Relaxed structures: InMoO4F

A uniaxial stress strained InMoO4F along [001]. Positive strain is tensile. Indices refer to the conventional cell of the ordered crystal (C2/m). The atoms and the rest of the lattice relaxed, so that the only stress is the imposed one.

InMoO4F (C2/m), relaxed in r2SCAN+rVV10 (doubtful: it relaxed to a cell whose proportions differ from the given one's by over 8%):
{"group": "C2/m", "cell": {"a": 8.998, "b": 7.095, "c": 7.664, "beta": 114.11}, "sites": [["F", "4i", 0.0664, 0, 0.8778], ["In", "4i", 0.1854, 0, 0.177], ["Mo", "4i", 0.1429, 0.5, 0.2819], ["O", "4i", 0.0613, 0.5, 0.7466], ["O", "4i", 0.2281, 0, 0.4726], ["O", "8j", 0.1777, 0.2981, 0.1703]]}

InMoO4F (C2/m), -3% uniaxial strain along [001], relaxed in r2SCAN (doubtful: two programs disagree under PBEsol):
{"group": "C2/m", "cell": {"a": 9.141, "b": 7.115, "c": 8.092, "beta": 116.76}, "sites": [["F", "4i", 0.075, 0, 0.896], ["In", "4i", 0.1814, 0, 0.1865], ["Mo", "4i", 0.1377, 0.5, 0.2893], ["O", "4i", 0.0672, 0.5, 0.7469], ["O", "4i", 0.231, 0, 0.4707], ["O", "8j", 0.1741, 0.2986, 0.1871]]}

InMoO4F (C2/m), -3% uniaxial strain along [001], relaxed in PBEsol (doubtful: two programs disagree under PBEsol):
{"group": "C2/m", "cell": {"a": 9.179, "b": 7.11, "c": 8.42, "beta": 118.52}, "sites": [["F", "4i", 0.0846, 0, 0.9112], ["In", "4i", 0.177, 0, 0.1933], ["Mo", "4i", 0.1356, 0.5, 0.2977], ["O", "4i", 0.0692, 0.5, 0.737], ["O", "4i", 0.2263, 0, 0.4677], ["O", "8j", 0.1702, 0.2986, 0.1985]]}

InMoO4F (C2/m), -3% uniaxial strain along [001], relaxed in r2SCAN+rVV10 (doubtful: it relaxed to a cell whose proportions differ from the given one's by over 8%):
{"group": "C2/m", "cell": {"a": 8.96, "b": 7.095, "c": 7.445, "beta": 112.55}, "sites": [["F", "4i", 0.0614, 0, 0.8681], ["In", "4i", 0.1873, 0, 0.1707], ["Mo", "4i", 0.1441, 0.5, 0.2782], ["O", "4i", 0.0592, 0.5, 0.7465], ["O", "4i", 0.2289, 0, 0.4736], ["O", "8j", 0.1787, 0.2979, 0.162]]}

InMoO4F (C2/m), -1.5% uniaxial strain along [001], relaxed in r2SCAN (doubtful: two programs disagree under PBEsol):
{"group": "C2/m", "cell": {"a": 9.135, "b": 7.113, "c": 8.217, "beta": 117.43}, "sites": [["F", "4i", 0.0789, 0, 0.9023], ["In", "4i", 0.1799, 0, 0.1895], ["Mo", "4i", 0.1378, 0.5, 0.2927], ["O", "4i", 0.0672, 0.5, 0.7421], ["O", "4i", 0.2276, 0, 0.4695], ["O", "8j", 0.1731, 0.2986, 0.1913]]}

InMoO4F (C2/m), -1.5% uniaxial strain along [001], relaxed in PBEsol (doubtful: two programs disagree under PBEsol):
{"group": "C2/m", "cell": {"a": 9.165, "b": 7.107, "c": 8.55, "beta": 119.15}, "sites": [["F", "4i", 0.0889, 0, 0.9179], ["In", "4i", 0.1753, 0, 0.1959], ["Mo", "4i", 0.1362, 0.5, 0.3015], ["O", "4i", 0.0687, 0.5, 0.731], ["O", "4i", 0.222, 0, 0.4661], ["O", "8j", 0.169, 0.2986, 0.2027]]}

InMoO4F (C2/m), -1.5% uniaxial strain along [001], relaxed in r2SCAN+rVV10 (doubtful: it relaxed to a cell whose proportions differ from the given one's by over 8%):
{"group": "C2/m", "cell": {"a": 8.981, "b": 7.096, "c": 7.558, "beta": 113.38}, "sites": [["F", "4i", 0.064, 0, 0.8731], ["In", "4i", 0.1863, 0, 0.1741], ["Mo", "4i", 0.1435, 0.5, 0.28], ["O", "4i", 0.0604, 0.5, 0.7468], ["O", "4i", 0.2286, 0, 0.4732], ["O", "8j", 0.1782, 0.298, 0.1663]]}

InMoO4F (C2/m), +1.5% uniaxial strain along [001], relaxed in r2SCAN (doubtful: two programs disagree under PBEsol):
{"group": "C2/m", "cell": {"a": 9.102, "b": 7.109, "c": 8.467, "beta": 118.69}, "sites": [["F", "4i", 0.0875, 0, 0.9153], ["In", "4i", 0.1766, 0, 0.1951], ["Mo", "4i", 0.139, 0.5, 0.3002], ["O", "4i", 0.0663, 0.5, 0.7306], ["O", "4i", 0.2191, 0, 0.4664], ["O", "8j", 0.1712, 0.2987, 0.1998]]}

InMoO4F (C2/m), +1.5% uniaxial strain along [001], relaxed in PBEsol (doubtful: two programs disagree under PBEsol):
{"group": "C2/m", "cell": {"a": 9.153, "b": 7.098, "c": 8.811, "beta": 120.48}, "sites": [["F", "4i", 0.0966, 0, 0.9306], ["In", "4i", 0.1717, 0, 0.2004], ["Mo", "4i", 0.1367, 0.5, 0.3086], ["O", "4i", 0.0682, 0.5, 0.721], ["O", "4i", 0.2146, 0, 0.4628], ["O", "8j", 0.1665, 0.2986, 0.2106]]}

InMoO4F (C2/m), +1.5% uniaxial strain along [001], relaxed in r2SCAN+rVV10 (doubtful: it relaxed to a cell whose proportions differ from the given one's by over 8%):
{"group": "C2/m", "cell": {"a": 9.006, "b": 7.096, "c": 7.786, "beta": 114.92}, "sites": [["F", "4i", 0.07, 0, 0.8837], ["In", "4i", 0.1841, 0, 0.1806], ["Mo", "4i", 0.1425, 0.5, 0.2844], ["O", "4i", 0.0622, 0.5, 0.7447], ["O", "4i", 0.2263, 0, 0.4718], ["O", "8j", 0.1769, 0.2982, 0.1747]]}

InMoO4F (C2/m), +3% uniaxial strain along [001], relaxed in r2SCAN (doubtful: two programs disagree under PBEsol):
{"group": "C2/m", "cell": {"a": 9.082, "b": 7.107, "c": 8.592, "beta": 119.31}, "sites": [["F", "4i", 0.0919, 0, 0.9218], ["In", "4i", 0.1748, 0, 0.1977], ["Mo", "4i", 0.1398, 0.5, 0.304], ["O", "4i", 0.0657, 0.5, 0.7248], ["O", "4i", 0.2146, 0, 0.4646], ["O", "8j", 0.1703, 0.2987, 0.2039]]}

InMoO4F (C2/m), +3% uniaxial strain along [001], relaxed in PBEsol (doubtful: two programs disagree under PBEsol):
{"group": "C2/m", "cell": {"a": 9.156, "b": 7.093, "c": 8.891, "beta": 120.62}, "sites": [["F", "4i", 0.1636, 0, 0.0634], ["In", "4i", 0.0323, 0, 0.2022], ["Mo", "4i", 0.1751, 0.5, 0.3119], ["O", "4i", 0.1485, 0, 0.7166], ["O", "4i", 0.2498, 0, 0.4612], ["O", "8j", 0.0492, 0.2986, 0.2143]]}

InMoO4F (C2/m), +3% uniaxial strain along [001], relaxed in r2SCAN+rVV10 (doubtful: it relaxed to a cell whose proportions differ from the given one's by over 8%):
{"group": "C2/m", "cell": {"a": 9.01, "b": 7.096, "c": 7.901, "beta": 115.61}, "sites": [["F", "4i", 0.0735, 0, 0.8893], ["In", "4i", 0.1828, 0, 0.1837], ["Mo", "4i", 0.1422, 0.5, 0.2871], ["O", "4i", 0.0627, 0.5, 0.7419], ["O", "4i", 0.2242, 0, 0.471], ["O", "8j", 0.1761, 0.2983, 0.179]]}

InMoO4F (C2/m), +3% uniaxial strain along [001], other dimensions held, relaxed in r2SCAN (doubtful: two programs disagree under PBEsol):
{"group": "C2/m", "cell": {"a": 9.186, "b": 7.111, "c": 8.592, "beta": 118.79}, "sites": [["F", "4i", 0.0884, 0, 0.9194], ["In", "4i", 0.1746, 0, 0.1958], ["Mo", "4i", 0.1348, 0.5, 0.3019], ["O", "4i", 0.07, 0.5, 0.7318], ["O", "4i", 0.2256, 0, 0.4674], ["O", "8j", 0.1681, 0.2986, 0.2039]]}

InMoO4F (C2/m), +3% uniaxial strain along [001], other dimensions held, relaxed in PBEsol (doubtful: two programs disagree under PBEsol):
{"group": "C2/m", "cell": {"a": 9.23, "b": 7.102, "c": 8.941, "beta": 120.55}, "sites": [["F", "4i", 0.0974, 0, 0.9347], ["In", "4i", 0.1694, 0, 0.2009], ["Mo", "4i", 0.1325, 0.5, 0.3103], ["O", "4i", 0.072, 0.5, 0.7217], ["O", "4i", 0.2209, 0, 0.464], ["O", "8j", 0.1629, 0.2985, 0.2144]]}

InMoO4F (C2/m), +3% uniaxial strain along [001], other dimensions held, relaxed in r2SCAN+rVV10 (doubtful: it relaxed to a cell whose proportions differ from the given one's by over 8%):
{"group": "C2/m", "cell": {"a": 9.047, "b": 7.095, "c": 7.903, "beta": 114.86}, "sites": [["F", "4i", 0.0727, 0, 0.8891], ["In", "4i", 0.1819, 0, 0.1826], ["Mo", "4i", 0.1397, 0.5, 0.287], ["O", "4i", 0.0649, 0.5, 0.7449], ["O", "4i", 0.2305, 0, 0.4725], ["O", "8j", 0.1754, 0.2982, 0.1798]]}
